Relaxed structures: CdMn3Te4

Biaxial strain was applied to CdMn3Te4 in the (0001) plane. Positive strain is tensile. Indices refer to the conventional cell of the ordered crystal (R3m). On the cubic axes of the simpler crystal in which Mn and Cd aren't told apart, (0001) is of the type {111}. The atoms and the rest of the lattice relaxed, so that the only stress is the imposed one.

CdMn3Te4 (R3m), spin-polarized, relaxed in PBE (VASP):
{"group": "R3m", "cell": {"a": 4.562, "c": 44.36}, "sites": [["Cd", "3a", 0, 0, 0.9994], ["Mn", "3a", 0, 0, 0.249], ["Mn", "3a", 0, 0, 0.5002], ["Mn", "3a", 0, 0, 0.7517], ["Te", "3a", 0, 0, 0.1868], ["Te", "3a", 0, 0, 0.4379], ["Te", "3a", 0, 0, 0.6901], ["Te", "3a", 0, 0, 0.9349]]}

CdMn3Te4 (R3m), +0.8% biaxial strain in the (0001) plane, spin-polarized, relaxed in PBE (VASP):
{"group": "R3m", "cell": {"a": 4.598, "c": 44.031}, "sites": [["Cd", "3a", 0, 0, 0.0004], ["Mn", "3a", 0, 0, 0.248], ["Mn", "3a", 0, 0, 0.4995], ["Mn", "3a", 0, 0, 0.7508], ["Te", "3a", 0, 0, 0.0655], ["Te", "3a", 0, 0, 0.3101], ["Te", "3a", 0, 0, 0.5623], ["Te", "3a", 0, 0, 0.8135]]}

CdMn3Te4 (R3m), +1.6% biaxial strain in the (0001) plane, spin-polarized, relaxed in PBE (VASP):
{"group": "R3m", "cell": {"a": 4.635, "c": 43.717}, "sites": [["Cd", "3a", 0, 0, 0.9999], ["Mn", "3a", 0, 0, 0.2494], ["Mn", "3a", 0, 0, 0.5007], ["Mn", "3a", 0, 0, 0.7523], ["Te", "3a", 0, 0, 0.1862], ["Te", "3a", 0, 0, 0.4374], ["Te", "3a", 0, 0, 0.6898], ["Te", "3a", 0, 0, 0.9342]]}

CdMn3Te4 (R3m), +2.4% biaxial strain in the (0001) plane, spin-polarized, relaxed in PBE (VASP):
{"group": "R3m", "cell": {"a": 4.671, "c": 43.395}, "sites": [["Cd", "3a", 0, 0, 0.0001], ["Mn", "3a", 0, 0, 0.2496], ["Mn", "3a", 0, 0, 0.501], ["Mn", "3a", 0, 0, 0.7527], ["Te", "3a", 0, 0, 0.1859], ["Te", "3a", 0, 0, 0.4372], ["Te", "3a", 0, 0, 0.6896], ["Te", "3a", 0, 0, 0.9339]]}

CdMn3Te4 (R3m), +2.4% biaxial strain in the (0001) plane, other dimensions held, spin-polarized, relaxed in PBE (VASP):
{"group": "R3m", "cell": {"a": 4.671, "c": 44.36}, "sites": [["Cd", "3a", 0, 0, 0.9999], ["Mn", "3a", 0, 0, 0.2493], ["Mn", "3a", 0, 0, 0.5005], ["Mn", "3a", 0, 0, 0.7521], ["Te", "3a", 0, 0, 0.1864], ["Te", "3a", 0, 0, 0.4376], ["Te", "3a", 0, 0, 0.6898], ["Te", "3a", 0, 0, 0.9345]]}
